Relaxed structures: Sn4Si4CGe7

The amount of Ga in Sn4Si4CGe7 was varied, by putting it in place of one Sn atom (site 3 of 4) in cells of 32 and 16 atoms. In each cell the atoms and the lattice relaxed.

Sn4Si4CGe7 (Cm), relaxed in PBEsol (our DFT code):
{"group": "Cm", "cell": {"a": 27.272, "b": 3.989, "c": 6.958, "beta": 104.65}, "sites": [["C", "2a", 0.2431, 0.5, 0.0733], ["Ge", "2a", 0.0088, 0, 0.3669], ["Ge", "2a", 0.1304, 0, 0.8124], ["Ge", "2a", 0.1334, 0.5, 0.2896], ["Ge", "2a", 0.2417, 0, 0.5775], ["Ge", "2a", 0.3723, 0.5, 0.5469], ["Ge", "2a", 0.3724, 0, 0.0265], ["Ge", "2a", 0.4956, 0, 0.8076], ["Si", "2a", 0.0358, 0, 0.7172], ["Si", "2a", 0.1523, 0, 0.4918], ["Si", "2a", 0.1699, 0.5, 0.0035], ["Si", "2a", 0.4024, 0, 0.7326], ["Sn", "2a", 0.0357, 0.5, 0.1866], ["Sn", "2a", 0.2717, 0, 0.9674], ["Sn", "2a", 0.2732, 0.5, 0.4042], ["Sn", "2a", 0.4111, 0.5, 0.2461]]}

Sn4Si4CGe7 (Cm), relaxed in SG4 (VASP):
{"group": "Cm", "cell": {"a": 27.184, "b": 3.968, "c": 6.945, "beta": 104.64}, "sites": [["C", "2a", 0.2434, 0.5, 0.0727], ["Ge", "2a", 0.0099, 0, 0.3692], ["Ge", "2a", 0.1305, 0, 0.8147], ["Ge", "2a", 0.1337, 0.5, 0.2892], ["Ge", "2a", 0.2411, 0, 0.5777], ["Ge", "2a", 0.3721, 0.5, 0.5457], ["Ge", "2a", 0.3725, 0, 0.0265], ["Ge", "2a", 0.4949, 0, 0.8046], ["Si", "2a", 0.0361, 0, 0.7194], ["Si", "2a", 0.1515, 0, 0.4924], ["Si", "2a", 0.1703, 0.5, 0.0047], ["Si", "2a", 0.402, 0, 0.7319], ["Sn", "2a", 0.0357, 0.5, 0.1835], ["Sn", "2a", 0.2717, 0, 0.9677], ["Sn", "2a", 0.2729, 0.5, 0.4028], ["Sn", "2a", 0.412, 0.5, 0.2473]]}

Sn4Si4CGe7 (Cm), relaxed in r2SCAN+D3(BJ) (our DFT code):
{"group": "Cm", "cell": {"a": 27.242, "b": 3.983, "c": 6.941, "beta": 104.58}, "sites": [["C", "2a", 0.2428, 0.5, 0.0742], ["Ge", "2a", 0.0079, 0, 0.3652], ["Ge", "2a", 0.13, 0, 0.8098], ["Ge", "2a", 0.1331, 0.5, 0.2901], ["Ge", "2a", 0.242, 0, 0.5767], ["Ge", "2a", 0.3725, 0, 0.026], ["Ge", "2a", 0.3729, 0.5, 0.5483], ["Ge", "2a", 0.4963, 0, 0.8109], ["Si", "2a", 0.0353, 0, 0.7149], ["Si", "2a", 0.153, 0, 0.4909], ["Si", "2a", 0.1693, 0.5, 0.0029], ["Si", "2a", 0.4031, 0, 0.7331], ["Sn", "2a", 0.0356, 0.5, 0.1898], ["Sn", "2a", 0.272, 0, 0.9654], ["Sn", "2a", 0.2738, 0.5, 0.4069], ["Sn", "2a", 0.4104, 0.5, 0.2448]]}

Sn4Si4CGe7 (Cm), relaxed in HSE06 (our DFT code):
{"group": "Cm", "cell": {"a": 27.319, "b": 4.001, "c": 6.974, "beta": 104.62}, "sites": [["C", "2a", 0.2431, 0.5, 0.0748], ["Ge", "2a", 0.008, 0, 0.3651], ["Ge", "2a", 0.1303, 0, 0.8099], ["Ge", "2a", 0.1332, 0.5, 0.2899], ["Ge", "2a", 0.242, 0, 0.5763], ["Ge", "2a", 0.3725, 0, 0.027], ["Ge", "2a", 0.3727, 0.5, 0.5476], ["Ge", "2a", 0.4964, 0, 0.8116], ["Si", "2a", 0.0354, 0, 0.715], ["Si", "2a", 0.1529, 0, 0.4906], ["Si", "2a", 0.1696, 0.5, 0.0033], ["Si", "2a", 0.4028, 0, 0.733], ["Sn", "2a", 0.0355, 0.5, 0.19], ["Sn", "2a", 0.2717, 0, 0.9655], ["Sn", "2a", 0.2735, 0.5, 0.4054], ["Sn", "2a", 0.4104, 0.5, 0.245]]}

Ga substituting for Sn (site 3 of 4) in Sn4Si4CGe7 (Cm), 12.5% Ga, relaxed in r2SCAN (our DFT code):
32
Lattice="0.0001 7.8728 0.0003 1.764 -3.9366 -6.7502 -13.6588 -1.9683 0.0166" pbc="T T T"
Sn -5.739 -3.935 -6.501
Sn -5.737 -0.002 -6.5
Ge -12.111 0.009 -5.461
Ge -2.124 -0.004 -5.477
Ge -2.133 3.94 -5.478
Ge -12.105 -3.945 -5.448
Si -9.698 -3.968 -4.898
Si -9.702 0.031 -4.904
Si 0.297 0.001 -4.831
Si 0.279 3.936 -4.832
Ge -5.632 0.154 -3.861
Ge -5.637 3.782 -3.861
Ge -9.205 -1.967 -3.677
Ge -9.055 1.966 -3.621
Si -3.343 0.01 -3.35
Si -3.348 3.928 -3.35
Sn -6.731 -1.968 -2.761
Ga -6.777 1.967 -2.599
Ge 0.44 -0.001 -2.477
Ge 0.441 3.936 -2.48
Ge -3.121 1.969 -1.958
Ge -3.147 5.905 -1.979
Sn -10.761 1.97 -1.69
Sn -10.774 -1.97 -1.644
Sn -0.641 1.968 -1.264
Sn -0.661 5.903 -1.279
C -6.507 1.969 -0.547
C -6.503 5.904 -0.525
Ge -10.146 0.013 -0.144
Ge -10.142 3.922 -0.143
Si -4.644 1.969 -0.047
Si -4.632 5.904 -0.038

Ga substituting for Sn (site 3 of 4) in Sn4Si4CGe7 (Cm), 12.5% Ga, relaxed in PBEsol (our DFT code):
32
Lattice="-0.0001 7.829 0.0003 1.7619 -3.9147 -6.7513 -13.6194 -1.9571 0.0225" pbc="T T T"
Sn -5.706 -3.92 -6.506
Sn -5.705 0.005 -6.505
Ge -2.119 -0.003 -5.492
Ge -2.131 3.917 -5.495
Ge -12.048 -3.923 -5.419
Ge -12.054 0.01 -5.44
Si -9.651 -3.946 -4.884
Si -9.657 0.031 -4.891
Si 0.291 0.002 -4.852
Si 0.269 3.913 -4.855
Ge -5.613 0.18 -3.865
Ge -5.619 3.735 -3.865
Ge -9.159 -1.956 -3.657
Ge -9.004 1.954 -3.606
Si -3.316 0.012 -3.358
Si -3.322 3.903 -3.357
Sn -6.686 -1.956 -2.756
Ga -6.756 1.955 -2.554
Ge 0.422 0.002 -2.495
Ge 0.414 3.914 -2.501
Ge -3.12 1.957 -1.952
Ge -3.154 5.872 -1.98
Sn -10.751 1.958 -1.709
Sn -10.759 -1.958 -1.646
Sn -0.673 5.873 -1.259
Sn -0.648 1.958 -1.236
C -6.502 1.958 -0.525
C -6.497 5.871 -0.53
Ge -10.109 0.021 -0.136
Ge -10.106 3.893 -0.137
Si -4.641 1.958 -0.045
Si -4.632 5.871 -0.042

Ga substituting for Sn (site 3 of 4) in Sn4Si4CGe7 (Cm), 12.5% Ga, relaxed in SG4 (VASP):
32
Lattice="-0.0001 7.7905 0.0004 1.7553 -3.8956 -6.7383 -13.5704 -1.9473 0.0217" pbc="T T T"
Sn -5.685 -3.903 -6.495
Sn -5.684 0.008 -6.495
Ge -2.111 -0.002 -5.488
Ge -2.126 3.897 -5.492
Ge -11.992 -3.906 -5.392
Ge -11.997 0.011 -5.421
Si -9.606 -3.926 -4.87
Si -9.612 0.028 -4.88
Si 0.289 0.003 -4.858
Si 0.263 3.892 -4.861
Ge -5.585 0.194 -3.86
Ge -5.592 3.702 -3.86
Ge -9.119 -1.946 -3.642
Ge -8.959 1.943 -3.6
Si -3.291 0.013 -3.352
Si -3.296 3.883 -3.352
Sn -6.647 -1.946 -2.753
Ge 0.406 0.003 -2.508
Ga -6.73 1.946 -2.528
Ge 0.391 3.893 -2.513
Ge -3.151 5.843 -1.973
Ge -3.114 1.948 -1.942
Sn -10.73 1.948 -1.726
Sn -10.735 -1.948 -1.646
Sn -0.647 1.945 -1.216
Sn -0.675 5.845 -1.246
C -6.487 1.949 -0.509
C -6.481 5.842 -0.534
Ge -10.076 0.028 -0.136
Ge -10.072 3.867 -0.138
Si -4.63 1.95 -0.044
Si -4.624 5.842 -0.044

Ga substituting for Sn (site 3 of 4) in Sn4Si4CGe7 (Cm), 12.5% Ga, relaxed in r2SCAN+D3(BJ) (our DFT code):
32
Lattice="0.0001 7.8351 0.0002 1.7544 -3.9177 -6.7203 -13.5987 -1.9589 0.0128" pbc="T T T"
Sn -5.718 -3.917 -6.474
Sn -5.716 -0.002 -6.474
Ge -2.113 -0.004 -5.456
Ge -2.123 3.921 -5.457
Ge -12.05 -3.926 -5.424
Ge -12.055 0.009 -5.438
Si -9.656 -3.95 -4.879
Si -9.66 0.031 -4.884
Si 0.294 0.001 -4.815
Si 0.274 3.917 -4.815
Ge -5.608 0.157 -3.846
Ge -5.613 3.761 -3.846
Ge -9.163 -1.958 -3.663
Ge -9.012 1.956 -3.608
Si -3.326 0.01 -3.338
Si -3.331 3.909 -3.338
Sn -6.701 -1.958 -2.754
Ga -6.749 1.957 -2.586
Ge 0.436 -0.001 -2.469
Ge 0.433 3.917 -2.471
Ge -3.135 5.877 -1.971
Ge -3.108 1.96 -1.949
Sn -10.718 1.96 -1.689
Sn -10.729 -1.96 -1.639
Sn -0.639 1.957 -1.254
Sn -0.66 5.876 -1.27
C -6.482 1.959 -0.542
C -6.477 5.876 -0.524
Ge -10.101 0.016 -0.146
Ge -10.098 3.901 -0.145
Si -4.624 1.959 -0.047
Si -4.612 5.876 -0.039

Ga substituting for Sn (site 3 of 4) in Sn4Si4CGe7 (Cm), 12.5% Ga, relaxed in HSE06 (our DFT code):
32
Lattice="-0.0014 7.8767 0.0017 1.755 -3.9401 -6.7456 -13.6225 -1.9666 0.0058" pbc="T T T"
Sn -5.753 -3.935 -6.492
Sn -5.752 -0.003 -6.489
Ge -12.076 -3.944 -5.457
Ge -12.081 0.009 -5.47
Ge -2.12 -0.005 -5.472
Ge -2.129 3.943 -5.473
Si -9.671 -3.968 -4.91
Si -9.676 0.028 -4.913
Si 0.296 0 -4.829
Si 0.278 3.936 -4.829
Ge -5.609 0.151 -3.848
Ge -5.615 3.786 -3.85
Ge -9.169 -1.969 -3.686
Ge -9.025 1.967 -3.641
Si -3.32 0.008 -3.342
Si -3.326 3.932 -3.342
Sn -6.701 -1.971 -2.762
Ga -6.752 1.965 -2.603
Ge 0.428 0.002 -2.477
Ge 0.427 3.939 -2.48
Ge -3.117 1.97 -1.954
Ge -3.142 5.907 -1.97
Sn -10.744 -1.97 -1.663
Sn -10.73 1.973 -1.717
Sn -0.637 1.971 -1.261
Sn -0.656 5.908 -1.276
C -6.502 1.973 -0.54
C -6.5 5.911 -0.524
Ge -10.135 0.019 -0.173
Ge -10.133 3.924 -0.169
Si -4.641 1.972 -0.046
Si -4.632 5.91 -0.037

Ga substituting for Sn (site 3 of 4) in Sn4Si4CGe7 (Cm), 25% Ga, relaxed in r2SCAN (our DFT code):
16
Lattice="0 3.8795 0 -1.7615 0 6.7284 13.6773 -1.9398 -0.0065" pbc="T T T"
Sn 6.178 1.94 0.249
Ge 9.766 1.94 1.247
Ge -0.197 1.94 1.286
Si 2.207 1.94 1.854
Si 12.174 1.94 1.884
Ge 6.217 1.94 2.907
Ge 2.879 0 3.095
Si 8.526 1.94 3.351
Ga 5.168 0 4.098
Ge 12.373 1.94 4.23
Ge 8.76 0 4.743
Sn 1.149 0 4.996
Sn 11.232 0 5.47
C 5.395 0 6.156
Ge 1.768 1.94 6.596
Si 7.25 0 6.656

Ga substituting for Sn (site 3 of 4) in Sn4Si4CGe7 (Cm), 25% Ga, relaxed in PBEsol (our DFT code):
16
Lattice="0 3.8644 0 -1.7519 0 6.7147 13.6361 -1.9322 0.0023" pbc="T T T"
Sn 6.152 1.932 0.255
Ge 9.738 1.932 1.232
Ge -0.179 1.932 1.307
Si 2.216 1.932 1.856
Si 12.131 1.932 1.871
Ge 6.199 1.932 2.912
Ge 2.905 0 3.091
Si 8.519 1.932 3.34
Ga 5.174 0 4.119
Ge 12.316 1.932 4.219
Ge 8.727 0 4.739
Sn 1.139 0 4.962
Sn 11.194 0 5.492
C 5.366 0 6.162
Si 7.22 0 6.645
Ge 1.761 1.932 6.571

Ga substituting for Sn (site 3 of 4) in Sn4Si4CGe7 (Cm), 25% Ga, relaxed in SG4 (VASP):
16
Lattice="0 3.8464 0 -1.7422 0 6.6968 13.5923 -1.9232 0.0105" pbc="T T T"
Sn 6.126 1.923 0.259
Ge 9.711 1.923 1.222
Ge -0.165 1.923 1.323
Si 2.219 1.923 1.858
Si 12.09 1.923 1.863
Ge 6.189 1.923 2.908
Ge 2.915 0 3.086
Si 8.507 1.923 3.328
Ga 5.171 0 4.126
Ge 12.259 1.923 4.205
Ge 8.696 0 4.73
Sn 1.124 0 4.934
Sn 11.154 0 5.504
C 5.345 0 6.16
Si 7.194 0 6.629
Ge 1.753 1.923 6.551

Ga substituting for Sn (site 3 of 4) in Sn4Si4CGe7 (Cm), 25% Ga, relaxed in r2SCAN+D3(BJ) (our DFT code):
16
Lattice="0 3.8597 0 -1.7526 0 6.7005 13.6199 -1.9299 -0.0035" pbc="T T T"
Sn 6.149 1.93 0.249
Ge 9.727 1.93 1.242
Ge -0.192 1.93 1.284
Si 2.199 1.93 1.848
Si 12.121 1.93 1.875
Ge 6.19 1.93 2.895
Ge 2.873 0 3.084
Si 8.493 1.93 3.337
Ga 5.15 0 4.083
Ge 12.319 1.93 4.212
Ge 8.724 0 4.726
Sn 1.143 0 4.973
Sn 11.185 0 5.455
C 5.37 0 6.134
Si 7.221 0 6.631
Ge 1.762 1.93 6.569

Ga substituting for Sn (site 3 of 4) in Sn4Si4CGe7 (Cm), 25% Ga, relaxed in HSE06 (our DFT code):
16
Lattice="0 3.8737 0 -1.7683 0 6.7417 13.6749 -1.9368 -0.021" pbc="T T T"
Sn 6.175 1.937 0.234
Ge 9.766 1.937 1.239
Ge -0.193 1.937 1.283
Si 2.21 1.937 1.85
Si 12.176 1.937 1.871
Ge 6.231 1.937 2.889
Ge 2.866 0 3.104
Si 8.539 1.937 3.35
Ga 5.155 0 4.117
Ge 12.356 1.937 4.22
Ge 8.748 0 4.748
Sn 1.133 0 4.999
Sn 11.224 0 5.469
C 5.38 0 6.174
Ge 1.76 1.937 6.599
Si 7.238 0 6.665
